Relaxed structures: AgHg2AlTe4

In AgHg2AlTe4, one Hg atom in 8 was replaced by Zn, Ga or Au. All runs used one cell of 32 atoms, in which the atoms and the lattice relaxed.

Zn substituting for Hg in AgHg2AlTe4 (I-42m), 1 in 8, relaxed in r2SCAN:
{"group": "I-4", "cell": {"a": 9.157, "c": 24.907}, "sites": [["Ag", "8g", 0.2427, 0.7533, 0.1232], ["Al", "8g", 0.2467, 0.7523, 0.8761], ["Hg", "2b", 0, 0, 0.5], ["Hg", "2c", 0, 0.5, 0.25], ["Hg", "2d", 0, 0.5, 0.75], ["Hg", "4e", 0, 0, 0.2536], ["Hg", "4f", 0, 0.5, 0.5002], ["Te", "8g", 0.0095, 0.2499, 0.5673], ["Te", "8g", 0.0105, 0.7527, 0.8159], ["Te", "8g", 0.0107, 0.7462, 0.3192], ["Te", "8g", 0.0133, 0.2383, 0.0619], ["Zn", "2a", 0, 0, 0]]}

Zn substituting for Hg in AgHg2AlTe4 (I-42m), 1 in 8, relaxed in PBEsol:
{"group": "I-4", "cell": {"a": 9.059, "c": 24.742}, "sites": [["Ag", "8g", 0.2428, 0.7535, 0.1232], ["Al", "8g", 0.2472, 0.7523, 0.8761], ["Hg", "2b", 0, 0, 0.5], ["Hg", "2c", 0, 0.5, 0.25], ["Hg", "2d", 0, 0.5, 0.75], ["Hg", "4e", 0, 0, 0.2533], ["Hg", "4f", 0, 0.5, 0.5004], ["Te", "8g", 0.0066, 0.2497, 0.5674], ["Te", "8g", 0.0074, 0.7464, 0.3191], ["Te", "8g", 0.0078, 0.7526, 0.8159], ["Te", "8g", 0.0105, 0.2388, 0.0619], ["Zn", "2a", 0, 0, 0]]}

Ga substituting for Hg in AgHg2AlTe4 (I-42m), 1 in 8, spin-polarized, relaxed in r2SCAN:
{"group": "I-4", "cell": {"a": 9.209, "c": 24.905}, "sites": [["Ag", "8g", 0.2443, 0.7551, 0.1235], ["Al", "8g", 0.2457, 0.7508, 0.8752], ["Ga", "2a", 0, 0, 0], ["Hg", "2b", 0, 0, 0.5], ["Hg", "2c", 0, 0.5, 0.25], ["Hg", "2d", 0, 0.5, 0.75], ["Hg", "4e", 0, 0, 0.2549], ["Hg", "4f", 0, 0.5, 0.5028], ["Te", "8g", 0.0104, 0.2482, 0.5679], ["Te", "8g", 0.0105, 0.7449, 0.3198], ["Te", "8g", 0.0107, 0.7534, 0.8155], ["Te", "8g", 0.0132, 0.2409, 0.0624]]}

Ga substituting for Hg in AgHg2AlTe4 (I-42m), 1 in 8, spin-polarized, relaxed in PBEsol:
{"group": "I-4", "cell": {"a": 9.103, "c": 24.774}, "sites": [["Ag", "8g", 0.244, 0.7553, 0.1234], ["Al", "8g", 0.2467, 0.7505, 0.875], ["Ga", "2a", 0, 0, 0], ["Hg", "2b", 0, 0, 0.5], ["Hg", "2c", 0, 0.5, 0.25], ["Hg", "2d", 0, 0.5, 0.75], ["Hg", "4e", 0, 0, 0.2544], ["Hg", "4f", 0, 0.5, 0.5029], ["Te", "8g", 0.0067, 0.7454, 0.3195], ["Te", "8g", 0.0073, 0.2479, 0.5679], ["Te", "8g", 0.008, 0.7533, 0.8155], ["Te", "8g", 0.0105, 0.2427, 0.0628]]}

Au substituting for Hg in AgHg2AlTe4 (I-42m), 1 in 8, spin-polarized, relaxed in r2SCAN:
{"group": "I-4", "cell": {"a": 9.132, "c": 25.088}, "sites": [["Ag", "8g", 0.2478, 0.7501, 0.124], ["Al", "8g", 0.2476, 0.2491, 0.1238], ["Au", "2a", 0, 0, 0], ["Hg", "2b", 0, 0, 0.5], ["Hg", "2c", 0, 0.5, 0.25], ["Hg", "2d", 0, 0.5, 0.75], ["Hg", "4e", 0, 0, 0.2507], ["Hg", "4f", 0, 0.5, 0.0039], ["Te", "8g", 0.0096, 0.2406, 0.0646], ["Te", "8g", 0.0101, 0.7505, 0.8167], ["Te", "8g", 0.0106, 0.7492, 0.3175], ["Te", "8g", 0.0107, 0.2522, 0.5661]]}

Au substituting for Hg in AgHg2AlTe4 (I-42m), 1 in 8, spin-polarized, relaxed in PBEsol:
{"group": "I-4", "cell": {"a": 9.033, "c": 24.917}, "sites": [["Ag", "8g", 0.2481, 0.75, 0.1242], ["Al", "8g", 0.2471, 0.2494, 0.1237], ["Au", "2a", 0, 0, 0], ["Hg", "2b", 0, 0, 0.5], ["Hg", "2c", 0, 0.5, 0.25], ["Hg", "2d", 0, 0.5, 0.75], ["Hg", "4e", 0, 0, 0.2505], ["Hg", "4f", 0, 0.5, 0.0035], ["Te", "8g", 0.0063, 0.2404, 0.0644], ["Te", "8g", 0.0074, 0.7504, 0.8168], ["Te", "8g", 0.0076, 0.7494, 0.3173], ["Te", "8g", 0.0079, 0.2521, 0.5661]]}
